Relaxed structures: IrPd2NiGe2

A uniaxial stress strained IrPd2NiGe2 along [001]. Positive strain is tensile. The atoms and the rest of the lattice relaxed, so that the only stress is the imposed one.

IrPd2NiGe2 (P-4m2), -1.6% uniaxial strain along [001], relaxed in PBE (GPAW):
{"group": "P-4m2", "cell": {"a": 3.752, "c": 6.327}, "sites": [["Ge", "2g", 0, 0.5, 0.7521], ["Ir", "1a", 0, 0, 0], ["Ni", "1b", 0.5, 0.5, 0], ["Pd", "2g", 0, 0.5, 0.3681]]}

IrPd2NiGe2 (P-4m2), -0.8% uniaxial strain along [001], relaxed in PBE (GPAW):
{"group": "P-4m2", "cell": {"a": 3.74, "c": 6.378}, "sites": [["Ge", "2g", 0, 0.5, 0.752], ["Ir", "1a", 0, 0, 0], ["Ni", "1b", 0.5, 0.5, 0], ["Pd", "2g", 0, 0.5, 0.3693]]}

IrPd2NiGe2 (P-4m2), +0.8% uniaxial strain along [001], relaxed in PBE (GPAW):
{"group": "P-4m2", "cell": {"a": 3.716, "c": 6.481}, "sites": [["Ge", "2g", 0, 0.5, 0.752], ["Ir", "1a", 0, 0, 0], ["Ni", "1b", 0.5, 0.5, 0], ["Pd", "2g", 0, 0.5, 0.3717]]}

IrPd2NiGe2 (P-4m2), +1.6% uniaxial strain along [001], relaxed in PBE (GPAW):
{"group": "P-4m2", "cell": {"a": 3.706, "c": 6.533}, "sites": [["Ge", "2g", 0, 0.5, 0.7519], ["Ir", "1a", 0, 0, 0], ["Ni", "1b", 0.5, 0.5, 0], ["Pd", "2g", 0, 0.5, 0.3727]]}

IrPd2NiGe2 (P-4m2), +1.6% uniaxial strain along [001], other dimensions held, relaxed in PBE (GPAW):
{"group": "P-4m2", "cell": {"a": 3.728, "c": 6.533}, "sites": [["Ge", "2g", 0, 0.5, 0.7527], ["Ir", "1a", 0, 0, 0], ["Ni", "1b", 0.5, 0.5, 0], ["Pd", "2g", 0, 0.5, 0.3729]]}
